Monoclinic In2Ge2ScGaTe6 from first principles

This crystal was modelled from InGeGaTe3 (Imm2; itself made from InTe by substitution) by replacing 50% of the Ga by Sc in an ordered pattern.

Method
r2SCAN: meta-GGA DFT (our DFT code), gave the structure
PBEsol: plane-wave DFT (our DFT code), relaxed for itself
MACE-MPA-0: machine-learned potential, relaxed for itself
r2SCAN+rVV10: meta-GGA DFT (our DFT code), relaxed for itself

Computing times, on virtual CPUs of a shared AMD EPYC server
Method | k-points | One run
r2SCAN (our DFT code) | 5×5×4 | 2.6 min on 1 CPU
PBEsol (our DFT code) | 5×5×4 | 1.9 min on 1 CPU
SCAN+rVV10 (VASP) | 5×5×4 | not given
r2SCAN+rVV10 (our DFT code) | 5×5×4 | 54 s on 2 CPUs
HSE06 (VASP) | 3×3×3 | not given
MACE-MPA-0 | n/a | under 1 s on 1 CPU
One run is the wall time to compute the 12-atom cell from scratch, at fixed geometry with those k-points, plus any analysis of its bands, orbitals and charges, which differs between methods.

The density of states is a broadened average over interpolated bands, and can be 20% or more from the value at the Fermi level itself.

Structure
The crystal is monoclinic (C2). Its primitive cell in extended XYZ format, in Å:
12
Lattice="-2.1855 -3.0217 -6.5755 2.1855 3.0217 -6.5755 4.3359 -6.0185 0" pbc="T T T"
Sc 2.168 -3.009 -2.145
Ga 0 0 -8.812
Ge 0 0 -0.248
Ge 2.168 -3.009 -6.491
In 0 0 -4.37
In 2.168 -3.009 -11.099
Te 2.119 -6.027 -6.67
Te 2.217 0.008 -6.67
Te 4.235 -2.998 -4.292
Te 0.101 -3.02 -4.292
Te 4.359 -2.934 -8.621
Te -0.023 -3.085 -8.621

Properties
Method | Formation energy (eV/atom) | Volume per atom (Å³) | Density of states within 0.4 eV of E_F (states/eV per atom)
r2SCAN | −0.412 | 28.77 | 0.29
PBEsol | −0.366 | 27.45 | 0.33
MACE-MPA-0 | −0.394 | 29.50 | n/a
r2SCAN+rVV10 | −0.418 | 28.13 | 0.30

It has no band gap in r2SCAN.

Stability
At 0 K, r2SCAN finds it unstable, with imaginary vibration at the zone centre (down to 74i cm⁻¹).